Relaxed structures: In3P2As

Films of In3P2As with (11-20) faces were cut to different thicknesses. Each has the bulk's composition, and bare surfaces. Indices refer to the conventional cell of the ordered crystal (P3m1). On the cubic axes of the simpler crystal in which P and As aren't told apart, (11-20) is of the type {110}. The in-plane lattice was held at the bulk's, and all atoms relaxed.

The (11-20) surface of In3P2As (P3m1), 4.2 Å film, relaxed in LDA:
12
Lattice="10.2061 0 0 0 7.2157 0 0 0 15.083" pbc="T T F"
As 4.374 1.024 6.143
P 7.794 3.446 6.304
P 0.97 5.816 6.299
In 6.698 1.397 7.219
In 3.257 6.176 7.237
In 10.077 3.789 7.25
In 10.077 0.181 7.833
In 3.257 2.568 7.846
In 6.698 5.005 7.864
P 0.97 2.208 8.784
P 7.794 7.054 8.779
As 4.374 4.631 8.94

The (11-20) surface of In3P2As (P3m1), 6.2 Å film, relaxed in LDA:
18
Lattice="10.2061 0 0 0 7.2157 0 0 0 17.166" pbc="T T F"
As 4.232 1.258 6.181
P 7.679 3.613 6.306
P 0.8 6.023 6.308
In 3.233 6.187 6.832
In 6.72 1.377 6.873
In 10.096 3.775 6.889
P 0.967 2.223 8.583
In 3.521 2.154 8.583
As 4.38 4.634 8.583
In 7.01 4.608 8.583
In 0.126 7.021 8.583
P 7.779 7.05 8.583
In 6.72 1.377 10.293
In 10.096 3.775 10.277
In 3.233 6.187 10.334
P 7.679 3.613 10.859
P 0.8 6.023 10.858
As 4.232 1.258 10.985

The (11-20) surface of In3P2As (P3m1), 8.3 Å film, relaxed in LDA:
24
Lattice="10.2061 0 0 0 7.2157 0 0 0 19.2489" pbc="T T F"
As 4.251 1.241 6.122
P 7.672 3.612 6.306
P 0.805 6.015 6.3
In 3.208 6.242 6.941
In 6.681 1.423 7.004
In 10.049 3.826 7.021
In 3.44 2.266 8.396
In 6.937 4.703 8.466
In 0.082 7.103 8.467
P 0.918 2.28 8.654
As 4.333 4.697 8.657
P 7.756 7.102 8.655
As 4.333 1.089 10.592
P 7.756 3.495 10.594
P 0.918 5.887 10.595
In 6.937 1.095 10.783
In 0.082 3.495 10.782
In 3.44 5.874 10.853
In 10.049 0.218 12.228
In 6.681 5.031 12.245
In 3.208 2.635 12.308
P 7.672 0.004 12.943
P 0.805 2.407 12.949
As 4.251 4.849 13.127
